Computed properties of Ta2Nb2Si3Ge (Pm)

Ta2Nb2Si3Ge was modelled from Ti2Nb2Si3Ge (Pm; itself made from TiSi by substitution) by replacing Ti by Ta.

VASP relaxed the cell in PBEsol, with PBE PAW potentials (Si, Ge_d, Nb_sv, Ta_pv), a 500 eV cutoff, Gaussian smearing of 0.1 eV. A copy was also relaxed with the machine-learned potential PET-OMAD-S.

Computing times, on virtual CPUs of a shared Intel Xeon server
Method | k-points | One run
PBEsol (VASP) | 8×11×5 | 3.7 min on 2 CPUs
PET-OMAD-S | n/a | under 1 s on 1 CPU
One run is the wall time to compute the 8-atom cell from scratch, at fixed geometry with those k-points, plus any analysis of its bands, orbitals and charges, which differs between methods.

The density of states is a broadened average over interpolated bands, and can be 20% or more from the value at the Fermi level itself.

{"space_group": "Pm (No. 6)", "abc_angstrom": [4.896, 3.243, 7.999], "angles": [90, 90.01, 90], "sites": [["Si", "1a", 0.5367, 0, 0.2505], ["Si", "1b", 0.9982, 0.5, 0.2505], ["Si", "1b", 0.033, 0.5, 0.7496], ["Ta", "1b", 0.3784, 0.5, 0.01], ["Ta", "1a", 0.882, 0, 0.9955], ["Ge", "1a", 0.5012, 0, 0.7492], ["Nb", "1a", 0.884, 0, 0.5049], ["Nb", "1b", 0.3806, 0.5, 0.4897]]}

Property | Method and value
Formation energy (eV/atom) | PBEsol gives −0.353, PET-OMAD-S gives −0.367
Volume per atom (Å³) | PBEsol gives 15.87, PET-OMAD-S gives 15.92
Bulk modulus (GPa) | PET-OMAD-S gives 172
Density of states at E_F (states/eV per atom) | PBEsol gives 0.40

It has no band gap in PBEsol, and the states at the Fermi level are mainly Nb d and Ta d.

At 0 K, PET-OMAD-S finds it unstable, with imaginary vibration in a supercell of 64 atoms (down to 52i cm⁻¹).